Relaxed structures: NaMoO2

Biaxial strain was applied to NaMoO2 in the (0001) plane. Positive strain is tensile. Indices refer to the conventional cell of the ordered crystal (R-3m). The atoms and the rest of the lattice relaxed, so that the only stress is the imposed one.

NaMoO2 (R-3m), relaxed in PBE (CP2K):
{"group": "R-3m", "cell": {"a": 2.861, "c": 17.855}, "sites": [["Mo", "3a", 0, 0, 0], ["Na", "3b", 0, 0, 0.5], ["O", "6c", 0, 0, 0.2569]]}

NaMoO2 (R-3m), -1.2% biaxial strain in the (0001) plane, relaxed in PBEsol (VASP):
{"group": "R-3m", "cell": {"a": 2.792, "c": 17.864}, "sites": [["Mo", "3a", 0, 0, 0], ["Na", "3b", 0, 0, 0.5], ["O", "6c", 0, 0, 0.2568]]}

NaMoO2 (R-3m), -1.2% biaxial strain in the (0001) plane, relaxed in PBE (CP2K):
{"group": "R-3m", "cell": {"a": 2.826, "c": 17.97}, "sites": [["Mo", "3a", 0, 0, 0], ["Na", "3b", 0, 0, 0.5], ["O", "6c", 0, 0, 0.2567]]}

NaMoO2 (R-3m), +1.2% biaxial strain in the (0001) plane, relaxed in PBEsol (VASP):
{"group": "R-3m", "cell": {"a": 2.86, "c": 17.613}, "sites": [["Mo", "3a", 0, 0, 0], ["Na", "3b", 0, 0, 0.5], ["O", "6c", 0, 0, 0.2571]]}

NaMoO2 (R-3m), +1.2% biaxial strain in the (0001) plane, relaxed in PBE (CP2K):
{"group": "R-3m", "cell": {"a": 2.895, "c": 17.736}, "sites": [["Mo", "3a", 0, 0, 0], ["Na", "3b", 0, 0, 0.5], ["O", "6c", 0, 0, 0.2571]]}

NaMoO2 (R-3m), +2.4% biaxial strain in the (0001) plane, relaxed in PBEsol (VASP):
{"group": "R-3m", "cell": {"a": 2.894, "c": 17.48}, "sites": [["Mo", "3a", 0, 0, 0], ["Na", "3b", 0, 0, 0.5], ["O", "6c", 0, 0, 0.2573]]}

NaMoO2 (R-3m), +2.4% biaxial strain in the (0001) plane, relaxed in PBE (CP2K):
{"group": "R-3m", "cell": {"a": 2.929, "c": 17.613}, "sites": [["Mo", "3a", 0, 0, 0], ["Na", "3b", 0, 0, 0.5], ["O", "6c", 0, 0, 0.2573]]}

NaMoO2 (R-3m), +2.4% biaxial strain in the (0001) plane, other dimensions held, relaxed in PBEsol (VASP):
{"group": "R-3m", "cell": {"a": 2.894, "c": 17.742}, "sites": [["Mo", "3a", 0, 0, 0], ["Na", "3b", 0, 0, 0.5], ["O", "6c", 0, 0, 0.258]]}

NaMoO2 (R-3m), +2.4% biaxial strain in the (0001) plane, other dimensions held, relaxed in PBE (CP2K):
{"group": "R-3m", "cell": {"a": 2.929, "c": 17.854}, "sites": [["Mo", "3a", 0, 0, 0], ["Na", "3b", 0, 0, 0.5], ["O", "6c", 0, 0, 0.2579]]}
